Relaxed structures: MgCN2

Biaxial strain was applied to MgCN2 in the (11-20) plane. Positive strain is tensile. The atoms and the rest of the lattice relaxed, so that the only stress is the imposed one.

MgCN2 (R-3m), relaxed in mBEEF (VASP):
{"group": "R-3m", "cell": {"a": 3.27, "c": 14.112}, "sites": [["C", "3b", 0, 0, 0.5], ["Mg", "3a", 0, 0, 0], ["N", "6c", 0, 0, 0.4134]]}

MgCN2 (R-3m), -1% biaxial strain in the (11-20) plane, relaxed in mBEEF (VASP):
{"group": "C2/m", "cell": {"a": 5.607, "b": 3.293, "c": 5.018, "beta": 111.87}, "sites": [["C", "2d", 0, 0.5, 0.5], ["Mg", "2a", 0, 0, 0], ["N", "4i", 0.0872, 0.5, 0.762]]}

MgCN2 (R-3m), -0.5% biaxial strain in the (11-20) plane, relaxed in r2SCAN (VASP):
{"group": "C2/m", "cell": {"a": 5.61, "b": 3.266, "c": 5.045, "beta": 111.76}, "sites": [["C", "2d", 0, 0.5, 0.5], ["Mg", "2a", 0, 0, 0], ["N", "4i", 0.087, 0.5, 0.7613]]}

MgCN2 (R-3m), -0.5% biaxial strain in the (11-20) plane, relaxed in mBEEF (VASP):
{"group": "C2/m", "cell": {"a": 5.636, "b": 3.281, "c": 5.043, "beta": 111.87}, "sites": [["C", "2d", 0, 0.5, 0.5], ["Mg", "2a", 0, 0, 0], ["N", "4i", 0.0869, 0.5, 0.761]]}

MgCN2 (R-3m), +0.5% biaxial strain in the (11-20) plane, relaxed in HSE06 (VASP):
{"group": "C2/m", "cell": {"a": 5.693, "b": 3.259, "c": 5.091, "beta": 111.88}, "sites": [["C", "2d", 0, 0.5, 0.5], ["Mg", "2a", 0, 0, 0], ["N", "4i", 0.0862, 0.5, 0.7588]]}

MgCN2 (R-3m), +0.5% biaxial strain in the (11-20) plane, relaxed in PBEsol (Quantum ESPRESSO):
{"group": "C2/m", "cell": {"a": 5.674, "b": 3.248, "c": 5.106, "beta": 111.74}, "sites": [["C", "2d", 0, 0.5, 0.5], ["Mg", "2a", 0, 0, 0], ["N", "4i", 0.0866, 0.5, 0.7597]]}

MgCN2 (R-3m), +0.5% biaxial strain in the (11-20) plane, relaxed in r2SCAN (VASP):
{"group": "C2/m", "cell": {"a": 5.667, "b": 3.244, "c": 5.096, "beta": 111.76}, "sites": [["C", "2d", 0, 0.5, 0.5], ["Mg", "2a", 0, 0, 0], ["N", "4i", 0.0864, 0.5, 0.7592]]}

MgCN2 (R-3m), +0.5% biaxial strain in the (11-20) plane, relaxed in mBEEF (VASP):
{"group": "C2/m", "cell": {"a": 5.692, "b": 3.259, "c": 5.094, "beta": 111.87}, "sites": [["C", "2d", 0, 0.5, 0.5], ["Mg", "2a", 0, 0, 0], ["N", "4i", 0.086, 0.5, 0.7588]]}

MgCN2 (R-3m), +1% biaxial strain in the (11-20) plane, relaxed in HSE06 (VASP):
{"group": "C2/m", "cell": {"a": 5.721, "b": 3.248, "c": 5.117, "beta": 111.88}, "sites": [["C", "2d", 0, 0.5, 0.5], ["Mg", "2a", 0, 0, 0], ["N", "4i", 0.0856, 0.5, 0.7577]]}

MgCN2 (R-3m), +1% biaxial strain in the (11-20) plane, relaxed in mBEEF (VASP):
{"group": "C2/m", "cell": {"a": 5.721, "b": 3.249, "c": 5.119, "beta": 111.87}, "sites": [["C", "2d", 0, 0.5, 0.5], ["Mg", "2a", 0, 0, 0], ["N", "4i", 0.0855, 0.5, 0.7577]]}

MgCN2 (R-3m), +1% biaxial strain in the (11-20) plane, other dimensions held, relaxed in HSE06 (VASP):
{"group": "C2/m", "cell": {"a": 5.721, "b": 3.27, "c": 5.117, "beta": 111.88}, "sites": [["C", "2d", 0, 0.5, 0.5], ["Mg", "2a", 0, 0, 0], ["N", "4i", 0.0857, 0.5, 0.7578]]}

MgCN2 (R-3m), +1% biaxial strain in the (11-20) plane, other dimensions held, relaxed in PBEsol (Quantum ESPRESSO):
{"group": "C2/m", "cell": {"a": 5.702, "b": 3.259, "c": 5.132, "beta": 111.74}, "sites": [["C", "2d", 0, 0.5, 0.5], ["Mg", "2a", 0, 0, 0], ["N", "4i", 0.0862, 0.5, 0.7587]]}

MgCN2 (R-3m), +1% biaxial strain in the (11-20) plane, other dimensions held, relaxed in r2SCAN (VASP):
{"group": "C2/m", "cell": {"a": 5.695, "b": 3.255, "c": 5.121, "beta": 111.76}, "sites": [["C", "2d", 0, 0.5, 0.5], ["Mg", "2a", 0, 0, 0], ["N", "4i", 0.086, 0.5, 0.7582]]}

MgCN2 (R-3m), +1% biaxial strain in the (11-20) plane, other dimensions held, relaxed in mBEEF (VASP):
{"group": "C2/m", "cell": {"a": 5.721, "b": 3.27, "c": 5.119, "beta": 111.87}, "sites": [["C", "2d", 0, 0.5, 0.5], ["Mg", "2a", 0, 0, 0], ["N", "4i", 0.0856, 0.5, 0.7578]]}
